Tetragonal TaZn2Al from first principles

TaZn2Al was modelled from NbZn2Al (P4/mmm) by replacing Nb by Ta.

How was it computed?
The geometry is from r2SCAN (our DFT code, 500 eV cutoff) under symmetry constraints. Values from the hybrid HSE06 (our DFT code), PBEsol (our DFT code) and the hybrid HISS+SOC (our DFT code) follow a separate relaxation.

Computing times, on virtual CPUs of a shared AMD EPYC server
Method | k-points | One run
r2SCAN (our DFT code) | 10×10×10 | 30 s on 1 CPU
PBEsol (our DFT code) | 10×10×10 | 22 s on 1 CPU
OFR2 (VASP) | 10×10×10 | not given
r2SCAN+SOC (our DFT code) | 10×10×10 | 50 s on 1 CPU
HSE06 (our DFT code) | 8×8×8 | 44 s on 2 CPUs
HISS+SOC (our DFT code) | 8×8×8 | 87 s on 8 CPUs
One run is the wall time to compute the 4-atom cell from scratch, at fixed geometry with those k-points, plus any analysis of its bands, orbitals and charges, which differs between methods.

HSE06 tends to make a metal's bands too wide and its moments too large, so a GGA is often nearer to measurement. HISS+SOC tends to make a metal's bands too wide and its moments too large, so a GGA is often nearer to measurement. HISS is a doubly range-separated hybrid on PBE, with exact exchange only at middle range. The density of states is a broadened average over interpolated bands, and can be 20% or more from the value at the Fermi level itself.

Where are the atoms?
data_TaZn2Al
_symmetry_space_group_name_H-M 'P4/mmm'
_symmetry_Int_Tables_number 123
_cell_length_a 3.888
_cell_length_b 3.888
_cell_length_c 3.943
_cell_angle_alpha 90
_cell_angle_beta 90
_cell_angle_gamma 90
loop_
_atom_site_label
_atom_site_fract_x
_atom_site_fract_y
_atom_site_fract_z
Al1 0.5 0.5 0
Zn1 0 0.5 0.5
Ta1 0 0 0

What does the calculation predict?
Property | Method and value
Formation energy (eV/atom) | r2SCAN gives −0.207, HSE06 gives −0.201, PBEsol gives −0.182
Volume per atom (Å³) | r2SCAN gives 14.90, HSE06 gives 15.15, PBEsol gives 14.72, HISS+SOC gives 14.98
Bulk modulus (GPa) | HSE06 gives 137, PBEsol gives 145
Density of states at E_F (states/eV per atom) | r2SCAN gives 0.21, HSE06 gives 0.18, PBEsol gives 0.23, HISS+SOC gives 0.17
Shear modulus (GPa) | HSE06 gives 93, PBEsol gives 92
Debye temperature from elasticity (K) | HSE06 gives 422, PBEsol gives 418
Highest phonon at Γ (cm⁻¹) | r2SCAN gives 330, HSE06 gives 321, PBEsol gives 328, HISS+SOC gives 331

It has no band gap in r2SCAN, and the states at the Fermi level are mainly Ta d. It has none in HSE06 or HISS+SOC either.

What is known of its stability?
At 0 K, r2SCAN finds no imaginary vibration at the zone centre.